Relaxed structures: PbO

A uniaxial stress strained a sheet of PbO in its plane, at right angles to a shortest lattice vector. Positive strain is tensile. The atoms and the rest of the lattice relaxed, so that the only stress is the imposed one.

A sheet of PbO, relaxed in r2SCAN (VASP):
8
Lattice="5.6549 0 0 0 4.7215 0 0 0 15.7342" pbc="T T F"
Pb 5.561 1.18 6.509
Pb 2.921 3.541 6.509
O 3.369 1.18 7.095
O 5.114 3.541 7.095
O 0.541 1.18 8.639
O 2.286 3.541 8.639
Pb 2.734 1.18 9.226
Pb 0.094 3.541 9.226

A sheet of PbO, relaxed in PBE (VASP):
8
Lattice="5.8073 0 0 0 4.8023 0 0 0 15.7342" pbc="T T F"
Pb 5.687 1.201 6.513
Pb 3.024 3.602 6.513
O 3.463 1.201 7.071
O 5.248 3.602 7.071
O 0.559 1.201 8.663
O 2.344 3.602 8.663
Pb 2.783 1.201 9.221
Pb 0.121 3.602 9.221

A sheet of PbO, relaxed in WC (Quantum ESPRESSO):
8
Lattice="5.5391 0 0 0 4.725 0 0 0 15.7342" pbc="T T F"
Pb 5.475 1.181 6.515
Pb 2.834 3.544 6.515
O 3.272 1.181 7.065
O 5.037 3.544 7.065
O 0.502 1.181 8.669
O 2.267 3.544 8.669
Pb 2.706 1.181 9.22
Pb 0.064 3.544 9.22

A sheet of PbO, -2.4% uniaxial strain in its plane, at right angles to a shortest lattice vector, relaxed in r2SCAN (VASP):
8
Lattice="5.5184 0 0 0 4.7526 0 0 0 15.7342" pbc="T T F"
Pb 5.447 1.188 6.504
Pb 2.83 3.564 6.504
O 3.256 1.188 7.082
O 5.022 3.564 7.082
O 0.496 1.188 8.652
O 2.263 3.564 8.652
Pb 2.688 1.188 9.23
Pb 0.071 3.564 9.23

A sheet of PbO, -2.4% uniaxial strain in its plane, at right angles to a shortest lattice vector, relaxed in PBE (VASP):
8
Lattice="5.6706 0 0 0 4.8287 0 0 0 15.7342" pbc="T T F"
Pb 5.576 1.207 6.508
Pb 2.93 3.622 6.508
O 3.352 1.207 7.056
O 5.154 3.622 7.056
O 0.517 1.207 8.678
O 2.319 3.622 8.678
Pb 2.741 1.207 9.226
Pb 0.095 3.622 9.226

A sheet of PbO, -1.2% uniaxial strain in its plane, at right angles to a shortest lattice vector, relaxed in r2SCAN (VASP):
8
Lattice="5.5862 0 0 0 4.7371 0 0 0 15.7342" pbc="T T F"
Pb 5.504 1.184 6.506
Pb 2.875 3.553 6.506
O 3.312 1.184 7.088
O 5.067 3.553 7.088
O 0.519 1.184 8.646
O 2.274 3.553 8.646
Pb 2.711 1.184 9.228
Pb 0.082 3.553 9.228

A sheet of PbO, -1.2% uniaxial strain in its plane, at right angles to a shortest lattice vector, relaxed in PBE (VASP):
8
Lattice="5.7403 0 0 0 4.8149 0 0 0 15.7342" pbc="T T F"
Pb 5.632 1.204 6.511
Pb 2.978 3.611 6.511
O 3.409 1.204 7.064
O 5.201 3.611 7.064
O 0.539 1.204 8.671
O 2.331 3.611 8.671
Pb 2.762 1.204 9.223
Pb 0.108 3.611 9.223

A sheet of PbO, +1.2% uniaxial strain in its plane, at right angles to a shortest lattice vector, relaxed in r2SCAN (VASP):
8
Lattice="5.7219 0 0 0 4.7071 0 0 0 15.7342" pbc="T T F"
Pb 5.616 1.177 6.511
Pb 2.967 3.53 6.511
O 3.423 1.177 7.102
O 5.16 3.53 7.102
O 0.562 1.177 8.632
O 2.299 3.53 8.632
Pb 2.755 1.177 9.223
Pb 0.106 3.53 9.223

A sheet of PbO, +1.2% uniaxial strain in its plane, at right angles to a shortest lattice vector, relaxed in PBE (VASP):
8
Lattice="5.8797 0 0 0 4.7896 0 0 0 15.7342" pbc="T T F"
Pb 5.745 1.197 6.516
Pb 3.075 3.592 6.516
O 3.52 1.197 7.079
O 5.299 3.592 7.079
O 0.58 1.197 8.655
O 2.359 3.592 8.655
Pb 2.805 1.197 9.218
Pb 0.135 3.592 9.218

A sheet of PbO, +2.4% uniaxial strain in its plane, at right angles to a shortest lattice vector, relaxed in r2SCAN (VASP):
8
Lattice="5.7898 0 0 0 4.6937 0 0 0 15.7342" pbc="T T F"
Pb 5.671 1.173 6.513
Pb 3.014 3.52 6.513
O 3.477 1.173 7.11
O 5.208 3.52 7.11
O 0.582 1.173 8.624
O 2.313 3.52 8.624
Pb 2.776 1.173 9.221
Pb 0.119 3.52 9.221

A sheet of PbO, +2.4% uniaxial strain in its plane, at right angles to a shortest lattice vector, relaxed in PBE (VASP):
8
Lattice="5.9494 0 0 0 4.7787 0 0 0 15.7342" pbc="T T F"
Pb 5.8 1.195 6.518
Pb 3.124 3.584 6.518
O 3.574 1.195 7.088
O 5.35 3.584 7.088
O 0.6 1.195 8.646
O 2.375 3.584 8.646
Pb 2.825 1.195 9.216
Pb 0.15 3.584 9.216

A sheet of PbO, +2.4% uniaxial strain in its plane, at right angles to a shortest lattice vector, relaxed in WC (Quantum ESPRESSO):
8
Lattice="5.6713 0 0 0 4.6979 0 0 0 15.7342" pbc="T T F"
Pb 5.584 1.174 6.519
Pb 2.923 3.523 6.519
O 3.382 1.174 7.078
O 5.125 3.523 7.078
O 0.546 1.174 8.656
O 2.29 3.523 8.656
Pb 2.748 1.174 9.215
Pb 0.087 3.523 9.215

A sheet of PbO, +2.4% uniaxial strain in its plane, at right angles to a shortest lattice vector, other dimensions held, relaxed in r2SCAN (VASP):
8
Lattice="5.7898 0 0 0 4.7216 0 0 0 15.7342" pbc="T T F"
Pb 5.666 1.18 6.517
Pb 3.018 3.541 6.517
O 3.473 1.18 7.108
O 5.212 3.541 7.108
O 0.578 1.18 8.626
O 2.317 3.541 8.626
Pb 2.771 1.18 9.217
Pb 0.124 3.541 9.217

A sheet of PbO, +2.4% uniaxial strain in its plane, at right angles to a shortest lattice vector, other dimensions held, relaxed in PBE (VASP):
8
Lattice="5.9494 0 0 0 4.8019 0 0 0 15.7342" pbc="T T F"
Pb 5.795 1.2 6.522
Pb 3.129 3.601 6.522
O 3.573 1.2 7.086
O 5.351 3.601 7.086
O 0.598 1.2 8.648
O 2.376 3.601 8.648
Pb 2.82 1.2 9.212
Pb 0.155 3.601 9.212
